Relaxed structures: Ga3AlN3As

In Ga3AlN3As, every Ga atom was replaced by B or In. Each began in the structure of Ga3AlN3As, and the atoms and the lattice relaxed within its symmetry.

In3AlN3As (P3m1), relaxed in PBEsol:
{"group": "P3m1", "cell": {"a": 3.635, "c": 23.725}, "sites": [["Al", "1b", "1/3", "2/3", 0.2372], ["Al", "1b", "1/3", "2/3", 0.9744], ["As", "1a", 0, 0, 0.0198], ["As", "1a", 0, 0, 0.2836], ["In", "1a", 0, 0, 0.1296], ["In", "1a", 0, 0, 0.3949], ["In", "1a", 0, 0, 0.6311], ["In", "1a", 0, 0, 0.8673], ["In", "1b", "1/3", "2/3", 0.5134], ["In", "1b", "1/3", "2/3", 0.7491], ["N", "1a", 0, 0, 0.5396], ["N", "1a", 0, 0, 0.7765], ["N", "1b", "1/3", "2/3", 0.1583], ["N", "1b", "1/3", "2/3", 0.4217], ["N", "1b", "1/3", "2/3", 0.6579], ["N", "1b", "1/3", "2/3", 0.8954]]}
